Relaxed structures: BaScInSi2

Biaxial strain was applied to BaScInSi2 in the (001) plane. Positive strain is tensile. Indices refer to the conventional cell of the ordered crystal (Cmmm). The atoms and the rest of the lattice relaxed, so that the only stress is the imposed one.

BaScInSi2 (Cmmm), -2.4% biaxial strain in the (001) plane, relaxed in PBE (VASP):
{"group": "Cmmm", "cell": {"a": 10.713, "b": 11.765, "c": 3.933}, "sites": [["Ba", "4h", 0.1565, 0, 0.5], ["In", "4e", 0.25, 0.25, 0], ["Sc", "4j", 0, 0.3474, 0.5], ["Si", "4g", 0.1068, 0.5, 0], ["Si", "4i", 0, 0.1819, 0]]}

BaScInSi2 (Cmmm), -1.2% biaxial strain in the (001) plane, relaxed in PBE (VASP):
{"group": "Cmmm", "cell": {"a": 10.845, "b": 11.91, "c": 3.866}, "sites": [["Ba", "4h", 0.1567, 0, 0.5], ["In", "4e", 0.25, 0.25, 0], ["Sc", "4j", 0, 0.3481, 0.5], ["Si", "4g", 0.1057, 0.5, 0], ["Si", "4i", 0, 0.1819, 0]]}

BaScInSi2 (Cmmm), +1.2% biaxial strain in the (001) plane, relaxed in PBE (VASP):
{"group": "Cmmm", "cell": {"a": 11.109, "b": 12.199, "c": 3.752}, "sites": [["Ba", "4h", 0.158, 0, 0.5], ["In", "4e", 0.25, 0.25, 0], ["Sc", "4j", 0, 0.3503, 0.5], ["Si", "4g", 0.1037, 0.5, 0], ["Si", "4i", 0, 0.182, 0]]}

BaScInSi2 (Cmmm), +2.4% biaxial strain in the (001) plane, relaxed in PBE (VASP):
{"group": "Cmmm", "cell": {"a": 11.24, "b": 12.344, "c": 3.678}, "sites": [["Ba", "4h", 0.1591, 0, 0.5], ["In", "4e", 0.25, 0.25, 0], ["Sc", "4j", 0, 0.3519, 0.5], ["Si", "4g", 0.1028, 0.5, 0], ["Si", "4i", 0, 0.1813, 0]]}

BaScInSi2 (Cmmm), +2.4% biaxial strain in the (001) plane, other dimensions held, relaxed in PBE (VASP):
{"group": "Cmmm", "cell": {"a": 11.24, "b": 12.344, "c": 3.812}, "sites": [["Ba", "4h", 0.1588, 0, 0.5], ["In", "4e", 0.25, 0.25, 0], ["Sc", "4j", 0, 0.3509, 0.5], ["Si", "4g", 0.1029, 0.5, 0], ["Si", "4i", 0, 0.1833, 0]]}
